Relaxed structures: Ca4PdN2

In Ca4PdN2, one Ca atom in 16 (4-fold site) was replaced by Sc or La. All runs used one cell of 28 atoms, in which the atoms and the lattice relaxed.

Ca4PdN2 (Cmcm), relaxed in r2SCAN:
{"group": "Cmcm", "cell": {"a": 3.682, "b": 12.072, "c": 12.295}, "sites": [["Ca", "4a", 0, 0, 0], ["Ca", "4c", 0, 0.4401, 0.75], ["Ca", "8f", 0, 0.2616, 0.1], ["N", "8f", 0, 0.3637, 0.5697], ["Pd", "4c", 0, 0.1223, 0.75]]}

Ca4PdN2 (Cmcm), relaxed in r2SCAN+D3(BJ)-ATM:
{"group": "Cmcm", "cell": {"a": 3.666, "b": 12.013, "c": 12.237}, "sites": [["Ca", "4a", 0, 0, 0], ["Ca", "4c", 0, 0.4402, 0.75], ["Ca", "8f", 0, 0.2618, 0.1003], ["N", "8f", 0, 0.3639, 0.5696], ["Pd", "4c", 0, 0.1225, 0.75]]}

Sc substituting for Ca (4-fold site) in Ca4PdN2 (Cmcm), 1 in 16, relaxed in r2SCAN (doubtful: the cells may differ in a second way, such as a distortion that only some of them made, so their differences needn't come from the stated change):
28
Lattice="-1.7561 5.969 0.0193 7.262 0.072 -0.0213 -3.5948 -0.0638 -12.4103" pbc="T T T"
Sc 1.668 5.824 -12.28
N -3.755 4.434 -11.69
N 0.218 4.458 -11.672
Ca -1.736 2.901 -11.253
Ca 1.892 2.759 -11.136
Pd -0.146 1.412 -9.353
Pd 3.817 1.455 -9.438
Ca -3.582 5.08 -9.306
Ca 0.06 5.236 -9.27
Ca 1.854 2.822 -7.477
Ca -1.777 2.839 -7.42
N 0.046 4.36 -7.053
N 3.656 4.371 -7.043
Ca -1.757 5.951 -6.185
Ca 1.88 5.96 -6.158
N 1.855 1.627 -5.371
N -1.768 1.575 -5.297
Ca 0.048 3.111 -4.972
Ca 3.666 3.153 -4.956
Ca 5.471 0.733 -3.094
Ca 1.822 0.811 -3.104
Pd -1.665 4.515 -3.073
Pd 1.805 4.532 -3.078
Ca 3.784 3.212 -1.302
Ca 0.036 3.086 -1.233
N 2.008 1.799 -0.9
N 5.669 1.475 -0.73
Ca 3.5 0.088 -0.06

Sc substituting for Ca (4-fold site) in Ca4PdN2 (Cmcm), 1 in 16, relaxed in PBEsol (doubtful: the cells may differ in a second way, such as a distortion that only some of them made, so their differences needn't come from the stated change):
28
Lattice="-1.7479 5.9172 0.016 7.1903 0.0602 -0.0202 -3.5611 -0.0517 -12.3303" pbc="T T T"
Sc 1.668 5.788 -12.216
N -3.724 4.407 -11.613
N 0.21 4.428 -11.599
Ca -1.726 2.872 -11.169
Ca 1.861 2.736 -11.064
Pd 3.777 1.432 -9.379
Pd -0.142 1.394 -9.293
Ca -3.554 5.028 -9.248
Ca 0.058 5.186 -9.222
Ca -1.765 2.806 -7.38
Ca 1.831 2.788 -7.438
N 0.039 4.323 -7.016
N 3.616 4.327 -6.997
Ca -1.747 5.9 -6.15
Ca 1.853 5.907 -6.123
N -1.759 1.563 -5.27
N 1.831 1.61 -5.346
Ca 0.04 3.09 -4.94
Ca 3.624 3.13 -4.917
Ca 5.412 0.733 -3.072
Ca 1.799 0.825 -3.083
Pd 1.764 4.499 -3.061
Pd -1.648 4.491 -3.045
Ca 3.73 3.184 -1.296
Ca 0.027 3.063 -1.225
N 1.969 1.763 -0.871
N 5.605 1.454 -0.725
Ca 3.477 0.077 -0.057

Sc substituting for Ca (4-fold site) in Ca4PdN2 (Cmcm), 1 in 16, relaxed in r2SCAN+D3(BJ)-ATM (doubtful: the cells may differ in a second way, such as a distortion that only some of them made, so their differences needn't come from the stated change):
28
Lattice="-1.7551 5.9386 0.019 7.2255 0.062 -0.019 -3.5805 -0.0595 -12.3534" pbc="T T T"
Sc 1.67 5.801 -12.238
N -3.738 4.417 -11.635
N 0.21 4.436 -11.621
Ca -1.74 2.88 -11.191
Ca 1.875 2.745 -11.082
Pd 3.786 1.442 -9.384
Pd -0.135 1.406 -9.308
Ca -3.57 5.06 -9.264
Ca 0.055 5.203 -9.234
Ca -1.772 2.822 -7.389
Ca 1.84 2.8 -7.445
N 0.042 4.339 -7.02
N 3.633 4.347 -7.01
Ca -1.756 5.922 -6.159
Ca 1.863 5.927 -6.133
N -1.766 1.57 -5.276
N 1.838 1.611 -5.344
Ca 0.043 3.1 -4.944
Ca 3.639 3.134 -4.929
Ca 5.438 0.731 -3.079
Ca 1.806 0.797 -3.086
Pd -1.682 4.489 -3.056
Pd 1.799 4.504 -3.062
Ca 3.752 3.179 -1.291
Ca 0.029 3.077 -1.233
N 1.971 1.763 -0.88
N 5.629 1.466 -0.73
Ca 3.497 0.076 -0.054

La substituting for Ca (4-fold site) in Ca4PdN2 (Cmcm), 1 in 16, relaxed in r2SCAN:
{"group": "P-1", "cell": {"a": 6.352, "b": 7.356, "c": 12.922, "alpha": 73.49, "beta": 84.73, "gamma": 73.15}, "sites": [["Ca", "1c", 0, 0.5, 0], ["Ca", "2i", 0.002, 0.7498, 0.5], ["Ca", "2i", 0.1254, 0.5903, 0.2537], ["Ca", "2i", 0.1315, 0.0923, 0.2529], ["Ca", "2i", 0.4712, 0.1847, 0.8968], ["Ca", "2i", 0.4743, 0.3322, 0.6009], ["Ca", "2i", 0.4777, 0.8299, 0.5992], ["Ca", "2i", 0.4819, 0.679, 0.8996], ["La", "1a", 0, 0, 0], ["N", "2i", 0.2687, 0.6539, 0.0665], ["N", "2i", 0.2691, 0.1459, 0.0653], ["N", "2i", 0.2718, 0.4665, 0.4326], ["N", "2i", 0.2745, 0.9649, 0.4316], ["Pd", "2i", 0.2351, 0.0567, 0.7547], ["Pd", "2i", 0.237, 0.5723, 0.7516]]}

La substituting for Ca (4-fold site) in Ca4PdN2 (Cmcm), 1 in 16, relaxed in PBEsol:
{"group": "P-1", "cell": {"a": 6.299, "b": 7.282, "c": 12.83, "alpha": 73.54, "beta": 84.67, "gamma": 73.18}, "sites": [["Ca", "1c", 0, 0.5, 0], ["Ca", "2i", 0.002, 0.75, 0.5002], ["Ca", "2i", 0.1274, 0.5901, 0.2535], ["Ca", "2i", 0.1348, 0.0914, 0.2526], ["Ca", "2i", 0.4704, 0.185, 0.8964], ["Ca", "2i", 0.4731, 0.3323, 0.6014], ["Ca", "2i", 0.4766, 0.8299, 0.5997], ["Ca", "2i", 0.4808, 0.6794, 0.8994], ["La", "1a", 0, 0, 0], ["N", "2i", 0.268, 0.6544, 0.0662], ["N", "2i", 0.2688, 0.146, 0.0648], ["N", "2i", 0.2716, 0.4663, 0.433], ["N", "2i", 0.2745, 0.9646, 0.4321], ["Pd", "2i", 0.2329, 0.0559, 0.756], ["Pd", "2i", 0.2352, 0.5732, 0.7519]]}

La substituting for Ca (4-fold site) in Ca4PdN2 (Cmcm), 1 in 16, relaxed in r2SCAN+D3(BJ)-ATM:
{"group": "P-1", "cell": {"a": 6.322, "b": 7.323, "c": 12.86, "alpha": 73.48, "beta": 84.69, "gamma": 73.15}, "sites": [["Ca", "1c", 0, 0.5, 0], ["Ca", "2i", 0.0019, 0.7499, 0.5], ["Ca", "2i", 0.1254, 0.5902, 0.2537], ["Ca", "2i", 0.1316, 0.0923, 0.2529], ["Ca", "2i", 0.4709, 0.185, 0.8965], ["Ca", "2i", 0.4738, 0.3322, 0.6011], ["Ca", "2i", 0.4772, 0.8299, 0.5994], ["Ca", "2i", 0.4815, 0.6792, 0.8993], ["La", "1a", 0, 0, 0], ["N", "2i", 0.2685, 0.6535, 0.0666], ["N", "2i", 0.2691, 0.1461, 0.0654], ["N", "2i", 0.2715, 0.4665, 0.4327], ["N", "2i", 0.2741, 0.965, 0.4317], ["Pd", "2i", 0.2352, 0.0569, 0.7546], ["Pd", "2i", 0.2371, 0.5722, 0.7516]]}

La substituting for Ca (4-fold site) in Ca4PdN2 (Cmcm), 1 in 16, relaxed in HSE06:
{"group": "P-1", "cell": {"a": 6.377, "b": 7.346, "c": 13.005, "alpha": 73.62, "beta": 84.86, "gamma": 73.21}, "sites": [["Ca", "1c", 0, 0.5, 0], ["Ca", "2i", 0.0024, 0.7494, 0.5003], ["Ca", "2i", 0.1321, 0.5888, 0.2539], ["Ca", "2i", 0.1385, 0.0898, 0.2531], ["Ca", "2i", 0.4736, 0.1833, 0.8979], ["Ca", "2i", 0.4768, 0.3324, 0.5998], ["Ca", "2i", 0.4803, 0.8295, 0.5981], ["Ca", "2i", 0.4847, 0.678, 0.9007], ["La", "1a", 0, 0, 0], ["N", "2i", 0.2681, 0.1459, 0.0645], ["N", "2i", 0.2686, 0.6552, 0.0656], ["N", "2i", 0.2717, 0.4667, 0.4327], ["N", "2i", 0.2749, 0.9647, 0.4317], ["Pd", "2i", 0.2349, 0.0566, 0.7546], ["Pd", "2i", 0.236, 0.5729, 0.7512]]}
